Relaxed structures: TaVN

One point defect at a time was put into TaVN: Ta vacancy; V-on-Ta antisite; N interstitial. The perfect cell has 24 atoms. Its lattice was held, and the atoms relaxed.

A neutral Ta vacancy in TaVN (P4/nmm), 24-atom cell, relaxed in r2SCAN (VASP):
{"group": "I4mm", "cell": {"a": 6.104, "c": 14.921}, "sites": [["N", "2a", 0, 0, 0.4223], ["N", "2a", 0, 0, 0.937], ["N", "4b", 0, 0.5, 0.4321], ["N", "8c", 0.2433, 0.2433, 0.0693], ["Ta", "2a", 0, 0, 0.0909], ["Ta", "4b", 0, 0.5, 0.0844], ["Ta", "8c", 0.2462, 0.2462, 0.4165], ["V", "2a", 0, 0, 0.2816], ["V", "2a", 0, 0, 0.7981], ["V", "4b", 0, 0.5, 0.2899], ["V", "8c", 0.2402, 0.2402, 0.707]]}

A neutral Ta vacancy in TaVN (P4/nmm), 24-atom cell, relaxed in PBEsol (VASP):
{"group": "I4mm", "cell": {"a": 6.095, "c": 14.695}, "sites": [["N", "2a", 0, 0, 0.4231], ["N", "2a", 0, 0, 0.936], ["N", "4b", 0, 0.5, 0.4305], ["N", "8c", 0.2458, 0.2458, 0.0699], ["Ta", "2a", 0, 0, 0.0875], ["Ta", "4b", 0, 0.5, 0.0826], ["Ta", "8c", 0.245, 0.245, 0.4187], ["V", "2a", 0, 0, 0.2815], ["V", "2a", 0, 0, 0.7982], ["V", "4b", 0, 0.5, 0.2897], ["V", "8c", 0.2408, 0.2408, 0.7069]]}

A neutral V-on-Ta antisite in TaVN (P4/nmm), 24-atom cell, relaxed in r2SCAN (VASP):
{"group": "I4mm", "cell": {"a": 6.104, "c": 14.921}, "sites": [["N", "2a", 0, 0, 0.4328], ["N", "2a", 0, 0, 0.9351], ["N", "4b", 0, 0.5, 0.4329], ["N", "8c", 0.2477, 0.2477, 0.5674], ["Ta", "2a", 0, 0, 0.089], ["Ta", "4b", 0, 0.5, 0.0866], ["Ta", "8c", 0.2486, 0.2486, 0.4128], ["V", "2a", 0, 0, 0.2904], ["V", "2a", 0, 0, 0.589], ["V", "2a", 0, 0, 0.7931], ["V", "4b", 0, 0.5, 0.291], ["V", "8c", 0.2471, 0.2471, 0.7071]]}

A neutral V-on-Ta antisite in TaVN (P4/nmm), 24-atom cell, relaxed in PBEsol (VASP):
{"group": "I4mm", "cell": {"a": 6.095, "c": 14.695}, "sites": [["N", "2a", 0, 0, 0.4331], ["N", "2a", 0, 0, 0.9338], ["N", "4b", 0, 0.5, 0.4319], ["N", "8c", 0.2465, 0.2465, 0.5681], ["Ta", "2a", 0, 0, 0.0869], ["Ta", "4b", 0, 0.5, 0.0851], ["Ta", "8c", 0.2484, 0.2484, 0.4145], ["V", "2a", 0, 0, 0.2906], ["V", "2a", 0, 0, 0.587], ["V", "2a", 0, 0, 0.7927], ["V", "4b", 0, 0.5, 0.291], ["V", "8c", 0.2473, 0.2473, 0.7073]]}

A neutral N interstitial in TaVN (P4/nmm), 24-atom cell, relaxed in r2SCAN (VASP):
{"group": "Imm2", "cell": {"a": 6.104, "b": 6.104, "c": 14.921}, "sites": [["N", "2a", 0, 0, 0.5379], ["N", "4c", 0.2454, 0.5, 0.673], ["N", "4c", 0.2457, 0.5, 0.1782], ["N", "4d", 0, 0.2502, 0.3076], ["N", "4d", 0, 0.2508, 0.801], ["Ta", "4c", 0.2481, 0.5, 0.827], ["Ta", "4c", 0.2492, 0, 0.8278], ["Ta", "4d", 0, 0.2438, 0.1553], ["Ta", "4d", 0, 0.2464, 0.6494], ["V", "4c", 0.2008, 0.5, 0.0369], ["V", "4c", 0.2482, 0, 0.0301], ["V", "4d", 0, 0.242, 0.4473], ["V", "4d", 0, 0.2431, 0.9432]]}

A neutral N interstitial in TaVN (P4/nmm), 24-atom cell, relaxed in PBEsol (VASP):
{"group": "Imm2", "cell": {"a": 6.095, "b": 6.095, "c": 14.695}, "sites": [["N", "2a", 0, 0, 0.5377], ["N", "4c", 0.2442, 0.5, 0.6716], ["N", "4c", 0.2445, 0.5, 0.1775], ["N", "4d", 0, 0.2502, 0.8019], ["N", "4d", 0, 0.2506, 0.3089], ["Ta", "4c", 0.2475, 0.5, 0.8253], ["Ta", "4c", 0.2491, 0, 0.8269], ["Ta", "4d", 0, 0.2432, 0.157], ["Ta", "4d", 0, 0.2444, 0.6503], ["V", "4c", 0.2017, 0.5, 0.0368], ["V", "4c", 0.2483, 0, 0.0299], ["V", "4d", 0, 0.242, 0.4474], ["V", "4d", 0, 0.2432, 0.9435]]}
